Relaxed structures: SrIn2S4

Shear strain was applied to SrIn2S4 between [010] and [100]. The strain is the decrease of the right angle between them, in hundredths of a radian. Only the atoms relaxed in the strained cells.

SrIn2S4 (Cccm), relaxed in PBE (Quantum ESPRESSO):
{"group": "Cccm", "cell": {"a": 6.605, "b": 10.598, "c": 10.715}, "sites": [["In", "8l", 0.003, 0.2225, 0.5], ["S", "8k", 0.25, 0.25, 0.3245], ["S", "8l", 0.2147, 0.4242, 0], ["Sr", "4b", 0, 0.5, 0.25]]}

SrIn2S4 (Cccm), +1.5% shear strain between [010] and [100], relaxed in PBE (Quantum ESPRESSO):
{"group": "P2/m", "cell": {"a": 6.202, "b": 10.715, "c": 6.286, "beta": 116.14}, "sites": [["In", "2m", 0.218, 0, 0.7755], ["In", "2n", 0.2266, 0.5, 0.7788], ["S", "2j", 0.5, 0.3243, 0], ["S", "2k", 0, 0.1752, 0.5], ["S", "2m", 0.3593, 0, 0.2077], ["S", "2n", 0.2111, 0.5, 0.3628], ["Sr", "2l", 0.5, 0.2496, 0.5]]}

SrIn2S4 (Cccm), +3% shear strain between [010] and [100], relaxed in PBE (Quantum ESPRESSO):
{"group": "P2/m", "cell": {"a": 6.16, "b": 10.715, "c": 6.328, "beta": 116.14}, "sites": [["In", "2m", 0.2163, 0, 0.7765], ["In", "2n", 0.2278, 0.5, 0.7774], ["S", "2j", 0.5, 0.324, 0], ["S", "2k", 0, 0.175, 0.5], ["S", "2m", 0.3574, 0, 0.2059], ["S", "2n", 0.2127, 0.5, 0.3645], ["Sr", "2l", 0.5, 0.2493, 0.5]]}

SrIn2S4 (Cccm), +4.5% shear strain between [010] and [100], relaxed in PBE (Quantum ESPRESSO):
{"group": "P2/m", "cell": {"a": 6.118, "b": 10.715, "c": 6.371, "beta": 116.16}, "sites": [["In", "2m", 0.2144, 0, 0.7774], ["In", "2n", 0.2292, 0.5, 0.7759], ["S", "2j", 0.5, 0.3238, 0], ["S", "2k", 0, 0.1747, 0.5], ["S", "2m", 0.3555, 0, 0.204], ["S", "2n", 0.2141, 0.5, 0.3661], ["Sr", "2l", 0.5, 0.249, 0.5]]}
